Hf5IrIn4 (P4/mmm)

Hf5IrIn4 was derived from Sc5IrIn4 (P4/mmm) by replacing Sc by Hf.

VASP relaxed the cell in r2SCAN, with PBE PAW potentials (In_d, Hf_pv, Ir), a 500 eV cutoff, Gaussian smearing of 0.1 eV. A copy was also relaxed with PBEsol (VASP) and the machine-learned potential PET-OMat-S.

Computing times, on virtual CPUs of a shared Intel Xeon server
Method | k-points | One run
r2SCAN (VASP) | 10×10×2 | not given
r2SCAN (GPAW) | 10×10×2 | 4.4 min on 8 CPUs
PBEsol (VASP) | 10×10×2 | not given
MS0 (VASP) | 10×10×2 | not given
SCAN (VASP) | 10×10×2 | not given
PET-OMat-S | n/a | under 1 s on 1 CPU
One run is the wall time to compute the 10-atom cell from scratch, at fixed geometry with those k-points, plus any analysis of its bands, orbitals and charges, which differs between methods.

The density of states is a broadened average over interpolated bands, and can be 20% or more from the value at the Fermi level itself.

data_Hf5IrIn4
_symmetry_space_group_name_H-M 'P4/mmm'
_symmetry_Int_Tables_number 123
_cell_length_a 3.072
_cell_length_b 3.072
_cell_length_c 21.684
_cell_angle_alpha 90
_cell_angle_beta 90
_cell_angle_gamma 90
loop_
_atom_site_label
_atom_site_fract_x
_atom_site_fract_y
_atom_site_fract_z
Hf1 0 0 0
Hf2 0 0 0.2062
Hf3 0 0 0.4174
In1 0.5 0.5 0.1034
In2 0.5 0.5 0.3105
Ir1 0.5 0.5 0.5

Method | Formation energy (eV/atom) | Volume per atom (Å³) | Bulk modulus (GPa) | Density of states at E_F (states/eV per atom)
r2SCAN | −0.396 | 20.46 | n/a | 0.63
PBEsol | −0.363 | 19.98 | n/a | 0.68
PET-OMat-S | −0.306 | 20.82 | 107 | n/a

It has no band gap in r2SCAN, and the states at the Fermi level are mainly Hf d.

At 0 K, PET-OMat-S finds no imaginary vibration in a supercell of 40 atoms.